Relaxed structures: W4MoN5

In W4MoN5, every Mo atom was replaced by Ti, V or Ta. Each began in the structure of W4MoN5, and the atoms and the lattice relaxed within its symmetry.

W4MoN5 (P-6m2), relaxed in WC (GPAW):
{"group": "P-6m2", "cell": {"a": 2.846, "c": 14.383}, "sites": [["Mo", "1a", 0, 0, 0], ["N", "1f", "2/3", "1/3", 0.5], ["N", "2i", "2/3", "1/3", 0.1036], ["N", "2i", "2/3", "1/3", 0.2992], ["W", "2g", 0, 0, 0.1992], ["W", "2g", 0, 0, 0.3998]]}

W4MoN5 (P-6m2), relaxed in r2SCAN-L (VASP):
{"group": "P-6m2", "cell": {"a": 2.865, "c": 14.547}, "sites": [["Mo", "1a", 0, 0, 0], ["N", "1f", "2/3", "1/3", 0.5], ["N", "2i", "2/3", "1/3", 0.1046], ["N", "2i", "2/3", "1/3", 0.2991], ["W", "2g", 0, 0, 0.1994], ["W", "2g", 0, 0, 0.3998]]}

W4MoN5 (P-6m2), relaxed in HSE06 (our DFT code):
{"group": "P-6m2", "cell": {"a": 2.836, "c": 14.366}, "sites": [["Mo", "1a", 0, 0, 0], ["N", "1f", "2/3", "1/3", 0.5], ["N", "2i", "2/3", "1/3", 0.1041], ["N", "2i", "2/3", "1/3", 0.2989], ["W", "2g", 0, 0, 0.1993], ["W", "2g", 0, 0, 0.4]]}

W4MoN5 (P-6m2), relaxed in vdW-DF-C09 (SIESTA):
{"group": "P-6m2", "cell": {"a": 2.852, "c": 14.448}, "sites": [["Mo", "1a", 0, 0, 0], ["N", "1f", "2/3", "1/3", 0.5], ["N", "2i", "2/3", "1/3", 0.1031], ["N", "2i", "2/3", "1/3", 0.2991], ["W", "2g", 0, 0, 0.1991], ["W", "2g", 0, 0, 0.3998]]}

W4TiN5 (P-6m2), relaxed in PBEsol (our DFT code):
{"group": "P-6m2", "cell": {"a": 2.844, "c": 14.165}, "sites": [["N", "1f", "2/3", "1/3", 0.5], ["N", "2i", "2/3", "1/3", 0.0996], ["N", "2i", "2/3", "1/3", 0.295], ["Ti", "1a", 0, 0, 0], ["W", "2g", 0, 0, 0.1962], ["W", "2g", 0, 0, 0.3985]]}

W4TiN5 (P-6m2), relaxed in WC (GPAW):
{"group": "P-6m2", "cell": {"a": 2.85, "c": 14.192}, "sites": [["N", "1f", "2/3", "1/3", 0.5], ["N", "2i", "2/3", "1/3", 0.1], ["N", "2i", "2/3", "1/3", 0.2951], ["Ti", "1a", 0, 0, 0], ["W", "2g", 0, 0, 0.1962], ["W", "2g", 0, 0, 0.3986]]}

W4TiN5 (P-6m2), relaxed in r2SCAN (our DFT code):
{"group": "P-6m2", "cell": {"a": 2.856, "c": 14.244}, "sites": [["N", "1f", "2/3", "1/3", 0.5], ["N", "2i", "2/3", "1/3", 0.1006], ["N", "2i", "2/3", "1/3", 0.2953], ["Ti", "1a", 0, 0, 0], ["W", "2g", 0, 0, 0.1963], ["W", "2g", 0, 0, 0.3986]]}

W4TiN5 (P-6m2), relaxed in HSE06 (our DFT code):
{"group": "P-6m2", "cell": {"a": 2.842, "c": 14.172}, "sites": [["N", "1f", "2/3", "1/3", 0.5], ["N", "2i", "2/3", "1/3", 0.1005], ["N", "2i", "2/3", "1/3", 0.2949], ["Ti", "1a", 0, 0, 0], ["W", "2g", 0, 0, 0.1961], ["W", "2g", 0, 0, 0.3984]]}

W4VN5 (P-6m2), relaxed in PBEsol (our DFT code):
{"group": "P-6m2", "cell": {"a": 2.824, "c": 14.103}, "sites": [["N", "1f", "2/3", "1/3", 0.5], ["N", "2i", "2/3", "1/3", 0.0931], ["N", "2i", "2/3", "1/3", 0.2917], ["V", "1a", 0, 0, 0], ["W", "2g", 0, 0, 0.1926], ["W", "2g", 0, 0, 0.3974]]}

W4VN5 (P-6m2), relaxed in WC (GPAW):
{"group": "P-6m2", "cell": {"a": 2.831, "c": 14.127}, "sites": [["N", "1f", "2/3", "1/3", 0.5], ["N", "2i", "2/3", "1/3", 0.0939], ["N", "2i", "2/3", "1/3", 0.2921], ["V", "1a", 0, 0, 0], ["W", "2g", 0, 0, 0.1929], ["W", "2g", 0, 0, 0.3976]]}

W4VN5 (P-6m2), relaxed in r2SCAN (our DFT code):
{"group": "P-6m2", "cell": {"a": 2.835, "c": 14.178}, "sites": [["N", "1f", "2/3", "1/3", 0.5], ["N", "2i", "2/3", "1/3", 0.0936], ["N", "2i", "2/3", "1/3", 0.2915], ["V", "1a", 0, 0, 0], ["W", "2g", 0, 0, 0.1925], ["W", "2g", 0, 0, 0.3975]]}

W4VN5 (P-6m2), relaxed in HSE06 (our DFT code):
{"group": "P-6m2", "cell": {"a": 2.823, "c": 14.075}, "sites": [["N", "1f", "2/3", "1/3", 0.5], ["N", "2i", "2/3", "1/3", 0.093], ["N", "2i", "2/3", "1/3", 0.2907], ["V", "1a", 0, 0, 0], ["W", "2g", 0, 0, 0.1923], ["W", "2g", 0, 0, 0.3975]]}

W4TaN5 (P-6m2), relaxed in WC (GPAW):
{"group": "P-6m2", "cell": {"a": 2.866, "c": 14.366}, "sites": [["N", "1f", "2/3", "1/3", 0.5], ["N", "2i", "2/3", "1/3", 0.1014], ["N", "2i", "2/3", "1/3", 0.2983], ["Ta", "1a", 0, 0, 0], ["W", "2g", 0, 0, 0.2008], ["W", "2g", 0, 0, 0.4002]]}

W4TaN5 (P-6m2), relaxed in r2SCAN-L (VASP):
{"group": "P-6m2", "cell": {"a": 2.884, "c": 14.516}, "sites": [["N", "1f", "2/3", "1/3", 0.5], ["N", "2i", "2/3", "1/3", 0.1007], ["N", "2i", "2/3", "1/3", 0.298], ["Ta", "1a", 0, 0, 0], ["W", "2g", 0, 0, 0.2004], ["W", "2g", 0, 0, 0.4]]}

W4TaN5 (P-6m2), relaxed in vdW-DF-C09 (SIESTA):
{"group": "P-6m2", "cell": {"a": 2.873, "c": 14.423}, "sites": [["N", "1f", "2/3", "1/3", 0.5], ["N", "2i", "2/3", "1/3", 0.1007], ["N", "2i", "2/3", "1/3", 0.2981], ["Ta", "1a", 0, 0, 0], ["W", "2g", 0, 0, 0.2005], ["W", "2g", 0, 0, 0.4001]]}
